Relaxed structures from a DFT study of Sn on Zn's site in ZnInGaO4 (R3m); ordered model

They can include metastable forms, forms that only their symmetry keeps from distorting, and reference structures, such as a clean host or a free molecule. Many lattices were held, and may come from another functional.

A supercell with the defect (9 Ga, 9 In, 36 O, 1 Sn and 8 Zn atoms, charge +2), relaxed in r2SCAN:
63
Lattice="-4.9757 -8.6182 0 -9.9514 0 0 3.3171 -3.8303 -8.603" pbc="T T T"
Sn -6.639 -3.831 -8.54
O -8.295 -10.531 -8.062
O -1.657 -10.511 -8.099
O -4.958 -4.795 -8.099
O 1.636 -4.798 -8.089
O -4.978 -10.534 -8.047
O -6.639 -7.658 -8.047
O -3.305 -7.651 -8.044
O -0.005 -7.648 -8.04
O -1.652 -4.794 -8.04
O -6.636 -3.831 -6.273
Ga -8.3 -10.537 -6.091
Ga -4.978 -10.533 -6.076
O -9.969 -9.579 -6.136
O -6.639 -9.579 -6.085
O -3.302 -9.582 -6.118
Ga -9.957 -7.657 -6.068
Ga -6.636 -7.662 -6.076
Ga -3.313 -7.657 -6.071
O -8.293 -6.689 -6.106
O -4.974 -6.686 -6.118
O -1.664 -6.706 -6.075
Ga -1.659 -4.793 -6.068
O -3.329 -3.843 -6.136
O 0.012 -3.837 -6.106
Ga -11.605 -10.495 -6.007
Ga -8.327 -4.807 -5.994
Ga -4.941 -4.802 -6.007
O -9.942 -7.671 -4.125
O -6.614 -7.658 -4.12
O -3.348 -7.677 -4.116
O -8.255 -4.765 -4.098
O -5.012 -4.753 -4.115
O -1.664 -4.773 -4.126
O -6.623 -1.963 -4.115
O -3.346 -1.931 -4.148
O 0.012 -1.898 -4.12
In -13.244 -9.591 -3.081
In -6.664 -9.592 -3.124
In -11.606 -6.7 -3.07
In -4.977 -6.673 -3.082
In -9.944 -9.577 -3.042
In -8.292 -6.706 -3.042
In -9.955 -3.826 -3.042
In -6.631 -3.828 -2.956
In -3.315 -3.822 -3.042
O -11.618 -8.62 -2.003
O -8.269 -8.624 -1.998
O -6.623 -5.767 -1.973
O -9.948 -5.742 -1.995
O -3.324 -5.749 -2.003
O -8.306 -2.852 -1.973
O -4.961 -2.863 -1.972
O -1.653 -2.848 -1.998
O -4.979 -8.62 -1.932
Zn -11.527 -8.589 -0.045
Zn -8.367 -8.589 -0.044
Zn -9.952 -5.742 -0.025
Zn -6.696 -5.694 -0.019
Zn -3.253 -5.684 -0.045
Zn -8.281 -2.948 -0.019
Zn -4.967 -2.864 -0.01
Zn -1.673 -2.946 -0.044

A supercell with the defect (25 Ga, 25 In, 100 O, 1 Sn and 24 Zn atoms, charge +2), relaxed in r2SCAN:
175
Lattice="-8.2929 -4.7879 8.603 0 9.5758 8.603 -8.2929 4.7879 -8.603" pbc="T T T"
Sn -8.293 4.788 -8.537
O -8.293 4.788 -6.268
Ga -9.991 3.808 -5.992
Ga -6.595 3.808 -5.992
Ga -8.293 6.749 -5.992
O -9.915 3.851 -4.099
O -6.671 3.851 -4.099
O -8.293 6.661 -4.099
In -13.263 1.918 -3.062
In -3.323 1.918 -3.062
In -8.293 10.527 -3.062
In -9.948 1.909 -3.019
In -6.638 1.909 -3.019
In -11.613 4.794 -3.019
In -4.972 4.794 -3.019
In -9.959 7.66 -3.019
In -6.627 7.66 -3.019
In -8.293 4.788 -2.935
O -11.61 2.873 -1.982
O -8.293 2.858 -1.956
O -4.976 2.873 -1.982
O -9.964 5.753 -1.956
O -6.622 5.753 -1.956
O -8.293 8.618 -1.982
Zn -13.163 0.024 -0.042
Zn -3.422 0.024 -0.042
Zn -11.597 2.88 -0.005
Zn -8.293 2.864 0.024
Zn -4.988 2.88 -0.005
Zn -1.731 2.952 -0.042
Zn -9.959 5.75 0.024
Zn -6.627 5.75 0.024
Zn -8.293 8.604 -0.005
Zn -6.602 11.388 -0.042
O -13.279 1.909 0.55
O -3.306 1.909 0.55
O -8.293 4.788 0.549
O -8.293 10.545 0.55
O -9.959 1.903 0.554
O -6.626 1.903 0.554
O -11.624 4.787 0.554
O -4.961 4.787 0.554
O -9.958 7.673 0.554
O -6.628 7.673 0.554
Ga -11.597 -0.968 2.532
Ga -8.293 -0.955 2.518
Ga -4.989 -0.968 2.532
O -13.278 -0.015 2.475
O -9.953 -0.003 2.511
O -6.633 -0.003 2.511
O -3.307 -0.015 2.474
Ga -13.272 1.913 2.531
Ga -9.954 1.913 2.526
Ga -6.631 1.913 2.526
Ga -3.313 1.913 2.531
O -14.945 2.872 2.475
O -11.621 2.866 2.501
O -8.293 2.869 2.494
O -4.964 2.866 2.501
O -1.64 2.872 2.475
Ga -14.93 4.804 2.532
Ga -11.613 4.786 2.526
Ga -8.293 4.788 2.524
Ga -4.973 4.786 2.526
Ga -1.656 4.804 2.532
O -13.272 5.746 2.511
O -9.955 5.747 2.494
O -6.631 5.747 2.494
O -3.314 5.745 2.511
Ga -13.266 7.659 2.518
Ga -9.951 7.664 2.526
Ga -6.634 7.664 2.526
Ga -3.32 7.659 2.518
O -11.612 8.621 2.511
O -8.293 8.631 2.501
O -4.974 8.621 2.511
Ga -11.625 10.527 2.532
Ga -8.293 10.537 2.531
Ga -4.96 10.527 2.532
O -9.96 11.507 2.475
O -6.626 11.507 2.475
O -11.625 -0.949 4.482
O -8.293 -0.93 4.473
O -4.961 -0.949 4.482
O -13.287 1.905 4.475
O -9.955 1.921 4.473
O -6.631 1.921 4.473
O -3.299 1.905 4.475
O -14.927 4.771 4.482
O -11.607 4.782 4.473
O -8.293 4.788 4.47
O -4.979 4.782 4.473
O -1.659 4.771 4.482
O -13.245 7.647 4.473
O -3.341 7.647 4.473
O -9.944 7.661 4.473
O -6.641 7.661 4.473
O -11.595 10.542 4.482
O -4.991 10.542 4.482
O -8.293 10.554 4.475
In -8.293 -2.832 5.5
In -9.954 0.015 5.545
In -6.632 0.015 5.545
In -11.607 2.874 5.548
In -8.293 2.878 5.546
In -4.978 2.874 5.548
In -13.257 5.735 5.545
In -9.947 5.743 5.546
In -6.639 5.743 5.546
In -3.329 5.735 5.545
In -14.892 8.598 5.5
In -11.595 8.613 5.545
In -8.293 8.615 5.548
In -4.99 8.613 5.545
In -1.694 8.598 5.5
O -9.946 -1.918 6.606
O -6.64 -1.918 6.606
O -11.605 0.964 6.62
O -8.293 0.961 6.61
O -4.98 0.963 6.62
O -13.261 3.831 6.62
O -9.95 3.831 6.61
O -6.636 3.831 6.61
O -3.325 3.831 6.62
O -14.927 6.709 6.606
O -11.607 6.701 6.61
O -8.293 6.701 6.61
O -4.979 6.701 6.61
O -1.659 6.709 6.606
O -13.274 9.573 6.606
O -9.949 9.569 6.62
O -6.637 9.569 6.62
O -3.312 9.573 6.606
Zn -6.561 -1.835 8.561
Zn -11.612 0.976 8.592
Zn -8.293 0.987 8.575
Zn -4.974 0.976 8.592
Zn -13.254 3.819 8.592
Zn -9.945 3.834 8.575
Zn -6.641 3.834 8.575
Zn -3.332 3.819 8.592
Zn -1.691 6.6 8.561
Zn -11.585 6.689 8.575
Zn -8.293 6.695 8.575
Zn -5.001 6.689 8.575
Zn -9.934 9.568 8.592
Zn -6.651 9.568 8.592
O -8.293 -2.848 9.107
O -14.906 8.606 9.107
O -1.679 8.606 9.107
O -9.941 0.025 9.163
O -6.644 0.025 9.163
O -11.596 2.881 9.16
O -8.293 2.885 9.166
O -4.989 2.881 9.16
O -13.242 5.742 9.163
O -9.941 5.739 9.166
O -6.645 5.739 9.166
O -3.344 5.742 9.163
O -11.594 8.597 9.163
O -8.293 8.602 9.16
O -4.992 8.597 9.163
O -8.293 0.973 11.141
Ga -8.293 2.883 11.128
O -9.953 3.83 11.148
O -6.633 3.83 11.148
Ga -9.942 5.74 11.128
Ga -6.643 5.74 11.128
O -11.597 6.696 11.141
O -8.293 6.705 11.148
O -4.989 6.696 11.141
O -8.293 2.893 13.105
O -9.934 5.735 13.105
O -6.652 5.735 13.105
O -8.293 4.788 15.279

A supercell with the defect (9 Ga, 9 In, 36 O, 1 Sn and 8 Zn atoms, charge +2), relaxed in HSE06:
63
Lattice="-4.9688 -8.6062 0 -9.9376 0 0 3.3125 -3.825 -8.6122" pbc="T T T"
Sn -6.631 -3.827 -8.552
O -8.284 -10.519 -8.062
O -1.654 -10.511 -8.109
O -4.962 -4.782 -8.109
O 1.645 -4.787 -8.1
O -4.97 -10.522 -8.048
O -6.63 -7.648 -8.048
O -3.302 -7.643 -8.046
O -0.003 -7.64 -8.042
O -1.65 -4.787 -8.042
O -6.628 -3.828 -6.275
Ga -8.29 -10.524 -6.095
Ga -4.971 -10.52 -6.079
O -9.959 -9.569 -6.135
O -6.63 -9.566 -6.085
O -3.295 -9.571 -6.119
Ga -6.626 -7.652 -6.079
Ga -9.944 -7.648 -6.072
Ga -3.308 -7.648 -6.074
O -8.281 -6.677 -6.106
O -4.967 -6.675 -6.119
O -1.663 -6.698 -6.076
Ga -1.657 -4.788 -6.072
O -3.328 -3.841 -6.135
O 0.015 -3.834 -6.106
Ga -11.59 -10.483 -6.006
Ga -8.315 -4.802 -5.988
Ga -4.936 -4.797 -6.006
O -3.34 -1.929 -4.151
O -9.928 -7.661 -4.129
O -3.345 -7.669 -4.116
O -6.603 -7.65 -4.12
O -8.245 -4.761 -4.099
O -1.661 -4.768 -4.13
O -5.005 -4.75 -4.118
O -6.615 -1.96 -4.118
O 0.011 -1.894 -4.12
In -13.226 -9.578 -3.085
In -9.93 -9.565 -3.053
In -6.655 -9.58 -3.129
In -11.59 -6.692 -3.08
In -4.97 -6.666 -3.086
In -3.311 -3.818 -3.053
In -8.28 -6.699 -3.049
In -9.941 -3.822 -3.049
In -6.622 -3.824 -2.967
O -11.599 -8.609 -2.018
O -8.26 -8.614 -2.012
O -6.615 -5.758 -1.987
O -9.934 -5.736 -2.009
O -3.318 -5.741 -2.019
O -8.293 -2.85 -1.987
O -4.954 -2.861 -1.988
O -1.652 -2.847 -2.012
O -4.972 -8.608 -1.928
Zn -11.514 -8.579 -0.052
Zn -3.25 -5.68 -0.052
Zn -1.67 -2.941 -0.05
Zn -8.352 -8.58 -0.05
Zn -9.937 -5.736 -0.029
Zn -6.685 -5.69 -0.025
Zn -8.271 -2.943 -0.025
Zn -4.961 -2.863 -0.016

A supercell with the defect (9 Ga, 9 In, 36 O, 1 Sn and 8 Zn atoms, charge +2), relaxed in PBEsol:
63
Lattice="-4.9748 -8.6167 0 -9.9497 0 0 3.3166 -3.8296 -8.5971" pbc="T T T"
Sn -6.639 -3.832 -8.535
O -8.292 -10.53 -8.057
O -1.657 -10.502 -8.095
O -4.95 -4.799 -8.096
O 1.628 -4.803 -8.085
O -4.978 -10.533 -8.043
O -6.638 -7.66 -8.043
O -3.304 -7.651 -8.042
O -0.005 -7.648 -8.038
O -1.652 -4.795 -8.038
O -6.636 -3.832 -6.272
Ga -8.299 -10.537 -6.086
Ga -4.977 -10.533 -6.07
O -9.967 -9.578 -6.135
O -6.638 -9.579 -6.079
O -3.302 -9.581 -6.117
Ga -9.955 -7.657 -6.064
Ga -6.635 -7.662 -6.07
Ga -3.312 -7.657 -6.066
O -8.292 -6.69 -6.104
O -4.973 -6.688 -6.117
O -1.664 -6.706 -6.073
Ga -1.658 -4.794 -6.064
O -3.328 -3.844 -6.135
O 0.012 -3.838 -6.104
Ga -11.603 -10.493 -6.005
Ga -8.327 -4.809 -5.986
Ga -4.939 -4.804 -6.005
O -9.941 -7.671 -4.121
O -6.614 -7.657 -4.114
O -3.346 -7.677 -4.111
O -8.255 -4.766 -4.092
O -5.011 -4.753 -4.112
O -1.663 -4.774 -4.121
O -6.621 -1.964 -4.112
O -3.346 -1.932 -4.143
O 0.012 -1.9 -4.114
In -13.241 -9.591 -3.078
In -6.664 -9.592 -3.12
In -11.604 -6.7 -3.067
In -4.976 -6.672 -3.078
In -9.943 -9.576 -3.04
In -8.291 -6.707 -3.038
In -9.953 -3.827 -3.038
In -6.63 -3.829 -2.954
In -3.315 -3.823 -3.04
O -11.615 -8.62 -2.002
O -8.269 -8.624 -1.996
O -6.623 -5.766 -1.972
O -9.946 -5.743 -1.993
O -3.323 -5.749 -2.002
O -8.305 -2.853 -1.972
O -4.961 -2.864 -1.971
O -1.653 -2.849 -1.996
O -4.979 -8.62 -1.939
Zn -11.525 -8.586 -0.046
Zn -8.365 -8.587 -0.044
Zn -13.201 -5.685 -0.046
Zn -9.949 -5.743 -0.026
Zn -6.696 -5.695 -0.019
Zn -11.621 -2.948 -0.044
Zn -8.282 -2.949 -0.019
Zn -4.966 -2.865 -0.011
